Relaxed structures: Ba7BiSb2O2

One point defect at a time was put into Ba7BiSb2O2: O vacancy; Sb vacancy. The perfect cell has 24 atoms. Its lattice was held, and the atoms relaxed.

Ba7BiSb2O2 (I4/mmm), relaxed in r2SCAN:
{"group": "I4/mmm", "cell": {"a": 5.349, "c": 29.297}, "sites": [["Ba", "2a", 0, 0, 0], ["Ba", "4e", 0, 0, 0.202], ["Ba", "8g", 0, 0.5, 0.0963], ["Bi", "2b", 0, 0, 0.5], ["O", "4e", 0, 0, 0.0927], ["Sb", "4e", 0, 0, 0.321]]}

Ba7BiSb2O2 (I4/mmm), relaxed in PBEsol:
{"group": "I4/mmm", "cell": {"a": 5.284, "c": 28.699}, "sites": [["Ba", "2a", 0, 0, 0], ["Ba", "4e", 0, 0, 0.201], ["Ba", "8g", 0, 0.5, 0.0964], ["Bi", "2b", 0, 0, 0.5], ["O", "4e", 0, 0, 0.0941], ["Sb", "4e", 0, 0, 0.3211]]}

Ba7BiSb2O2 (I4/mmm), relaxed in r2SCAN+D3(BJ):
{"group": "I4/mmm", "cell": {"a": 5.324, "c": 29.05}, "sites": [["Ba", "2a", 0, 0, 0], ["Ba", "4e", 0, 0, 0.2016], ["Ba", "8g", 0, 0.5, 0.0964], ["Bi", "2b", 0, 0, 0.5], ["O", "4e", 0, 0, 0.0935], ["Sb", "4e", 0, 0, 0.3209]]}

A neutral O vacancy in Ba7BiSb2O2 (I4/mmm), 24-atom cell, relaxed in r2SCAN:
23
Lattice="-5.349 5.349 0 -5.349 -5.349 0 2.6745 2.6745 14.6483" pbc="T T T"
Bi -2.675 -2.675 0.001
Bi -2.675 2.675 -0.001
O -5.349 0 2.511
Ba -5.348 -2.61 2.889
Ba -7.959 0.001 2.889
Ba -2.739 -0.001 2.889
Ba -5.35 2.61 2.889
Sb -2.675 -2.675 5.273
Sb -2.675 2.675 5.272
Ba -5.349 0 6.063
Ba 0 0 6.094
Ba -2.675 -2.675 8.809
Ba -2.675 2.675 8.8
Sb -5.349 0 9.443
Sb 0 0 9.471
O -2.675 -2.675 11.755
Ba -2.676 0.011 11.791
Ba -5.338 2.673 11.791
O -2.675 2.675 11.768
Ba -0.011 2.676 11.791
Ba -2.673 5.338 11.791
Ba -2.675 -2.675 14.462
Ba -2.675 2.675 14.578

A neutral O vacancy in Ba7BiSb2O2 (I4/mmm), 24-atom cell, relaxed in PBEsol:
23
Lattice="-5.2839 5.2839 0 -5.2839 -5.2839 0 2.6419 2.6419 14.3496" pbc="T T T"
Bi -2.642 -2.642 0.015
Bi -2.642 2.642 0.014
O -5.284 0 2.486
Ba -5.283 -2.578 2.83
Ba -7.862 0.001 2.83
Ba -2.706 -0.001 2.83
Ba -5.285 2.578 2.83
Sb -2.642 -2.642 5.156
Sb -2.642 2.642 5.154
Ba -5.284 0 5.908
Ba 0 0 5.979
Ba -2.642 -2.642 8.646
Ba -2.642 2.642 8.64
Sb -5.284 0 9.253
Sb 0 0 9.29
O -2.642 -2.642 11.492
O -2.642 2.642 11.486
Ba -2.646 0.012 11.557
Ba -5.271 2.638 11.557
Ba -0.012 2.646 11.557
Ba -2.638 5.271 11.557
Ba -2.642 -2.642 14.148
Ba -2.642 2.642 14.275

A neutral O vacancy in Ba7BiSb2O2 (I4/mmm), 24-atom cell, relaxed in r2SCAN+D3(BJ):
23
Lattice="-5.3241 5.3241 0 -5.3241 -5.3241 0 2.6621 2.6621 14.5249" pbc="T T T"
Bi -2.662 -2.662 0.005
Bi -2.662 2.662 0.004
O -5.324 0 2.514
Ba -5.323 -2.606 2.863
Ba -7.93 0.001 2.863
Ba -2.718 -0.001 2.863
Ba -5.325 2.606 2.863
Sb -2.662 -2.662 5.23
Sb -2.662 2.662 5.229
Ba -5.324 0 5.985
Ba 0 0 6.037
Ba -2.662 -2.662 8.736
Ba -2.662 2.662 8.728
Sb -5.324 0 9.355
Sb 0 0 9.39
O -2.662 -2.662 11.642
Ba -2.665 0.01 11.696
Ba -5.314 2.659 11.696
O -2.662 2.662 11.661
Ba -0.01 2.665 11.696
Ba -2.659 5.314 11.696
Ba -2.662 -2.662 14.346
Ba -2.662 2.662 14.459

A neutral Sb vacancy in Ba7BiSb2O2 (I4/mmm), 24-atom cell, relaxed in r2SCAN:
23
Lattice="-5.349 5.349 0 -5.349 -5.349 0 2.6745 2.6745 14.6483" pbc="T T T"
O 0 0 2.528
O -5.349 0 2.634
Ba -5.348 -2.689 2.855
Ba -8.038 0.001 2.855
Ba -2.66 -0.002 2.855
Ba -5.351 2.689 2.855
Sb -2.675 -2.675 5.277
Sb -2.675 2.675 5.271
Ba -5.349 0 6.014
Ba 0 0 6.352
Ba -2.675 -2.675 8.779
Ba -2.675 2.675 8.75
Sb -5.349 0 9.418
O -2.675 -2.675 11.748
Ba -2.683 0.003 11.797
Ba -5.346 2.666 11.797
O -2.675 2.675 11.82
Ba -0.003 2.683 11.797
Ba -2.666 5.346 11.797
Ba -2.675 -2.675 14.605
Bi -5.349 0 14.595
Bi 0 0 14.622
Ba -2.675 2.675 14.643

A neutral Sb vacancy in Ba7BiSb2O2 (I4/mmm), 24-atom cell, relaxed in PBEsol:
23
Lattice="-5.2839 5.2839 0 -5.2839 -5.2839 0 2.6419 2.6419 14.3496" pbc="T T T"
Ba -5.284 0 0.001
Ba 0 0 0.006
O -5.284 0 2.691
Ba -5.285 -2.637 2.754
Ba -7.921 -0.001 2.754
Ba -2.647 0.001 2.754
Ba -5.283 2.637 2.754
O 0 0 2.877
Sb -2.642 -2.642 5.149
Sb -2.642 2.642 5.153
Ba 0 0 5.68
Ba -5.284 0 5.761
Ba -2.642 -2.642 8.574
Ba -2.642 2.642 8.61
Sb -5.284 0 9.192
O -2.642 2.642 11.518
O -2.642 -2.642 11.636
Ba -2.668 0 11.619
Ba -5.284 2.616 11.619
Ba 0 2.668 11.619
Ba -2.616 5.284 11.619
Bi -5.284 0 14.313
Bi 0 0 14.321

A neutral Sb vacancy in Ba7BiSb2O2 (I4/mmm), 24-atom cell, relaxed in r2SCAN+D3(BJ):
23
Lattice="-5.3241 5.3241 0 -5.3241 -5.3241 0 2.6621 2.6621 14.5249" pbc="T T T"
O 0 0 2.527
O -5.324 0 2.632
Ba -5.323 -2.677 2.831
Ba -8.001 0.001 2.831
Ba -2.647 -0.001 2.831
Ba -5.325 2.677 2.831
Sb -2.662 -2.662 5.238
Sb -2.662 2.662 5.235
Ba -5.324 0 5.94
Ba 0 0 6.29
Ba -2.662 -2.662 8.714
Ba -2.662 2.662 8.697
Sb -5.324 0 9.331
O -2.662 -2.662 11.63
Ba -2.668 0.003 11.699
Ba -5.321 2.656 11.699
O -2.662 2.662 11.686
Ba -0.003 2.668 11.699
Ba -2.656 5.321 11.699
Ba -2.662 -2.662 14.48
Bi -5.324 0 14.475
Bi 0 0 14.499
Ba -2.662 2.662 14.52
